Computed properties of In2AgSn2 (P3m1)

In2AgSn2 was built from Pd2AgSn2 (P3m1; itself made from Pd2AuSn2 by substitution) by replacing Pd by In.

r2SCAN: meta-GGA DFT (our DFT code), gave the structure
PBEsol: plane-wave DFT (our DFT code), relaxed for itself

Computing times, on virtual CPUs of a shared AMD EPYC server
Method | k-points | One run
r2SCAN (our DFT code) | 10×10×7 | 80 s on 1 CPU
PBEsol (our DFT code) | 10×10×7 | 45 s on 1 CPU
SCAN+rVV10 (VASP) | 10×10×7 | not given
LAK (VASP) | 10×10×7 | not given
HSE06 (our DFT code) | 8×8×6 | 84 s on 6 CPUs
One run is the wall time to compute the 5-atom cell from scratch, at fixed geometry with those k-points, plus any analysis of its bands, orbitals and charges, which differs between methods.

An atom moved by 1.9 Å as the cell relaxed, so its bonds may not be those that it was built with. The cell's proportions changed by 32% as it relaxed. The plasma energy is the unscreened one, from the bands' slopes on the Fermi surface, which was sampled on a fine grid of its own, and not on the k-mesh. It is not the plasmon's energy, which is shifted by transitions between bands. Among metals that have been measured, Drude fits to optical data mostly come within 10% of such values for simple and noble metals. They are up to about 40% lower for transition metals and their compounds, and lower still for strongly correlated ones. The mean over directions is a root mean square. The product ρλ of resistivity and mean free path follows from the Fermi surface alone, which was sampled on a fine grid of its own, and not on the k-mesh. It assumes one mean free path λ for all electrons, and gives neither ρ nor λ by itself. The smaller it is, the less resistivity a thin film's or wire's surfaces add. As a guide to real films it is rough: among metals that have been measured, fits to resistivity against thickness match it for some, and are larger for most, at times tenfold. The mean over directions is a harmonic one.

The crystal is trigonal (P3m1). Its primitive cell in JSON:
{"lattice_angstrom": [[4.5097, 0.0, 0.0], [-2.2548, 3.9055, 0.0], [0.0, 0.0, 7.4906]], "species": ["In", "In", "Ag", "Sn", "Sn"], "fractional": [[0.6667, 0.3333, 0.0085], [0.3333, 0.6667, 0.2462], [0.3333, 0.6667, 0.861], [0.6667, 0.3333, 0.4477], [0.0, 0.0, 0.6866]]}

Property | Method and value
Formation energy (eV/atom) | r2SCAN gives 0.084, PBEsol gives 0.042
Volume per atom (Å³) | r2SCAN gives 26.39, PBEsol gives 25.69
Drude plasma energy (mean over directions), in eV | r2SCAN gives 7.42, PBEsol gives 7.39
Resistivity times mean free path, ρλ (mean over directions), in 10⁻¹⁶ Ω m² | r2SCAN gives 10.3, PBEsol gives 10.0

It has no band gap in r2SCAN, and the states at the Fermi level are mainly Sn p and In p. It has none in HSE06 either. BLYP in the program VASP disagrees on the volume per atom, giving 30.77 Å³.

At 0 K, PBEsol finds an imaginary vibration in a supercell of 160 atoms, which may only come from too few k-points, though PBEsol in the program VASP finds no imaginary vibration at the zone centre. In r2SCAN it is unstable against its elements.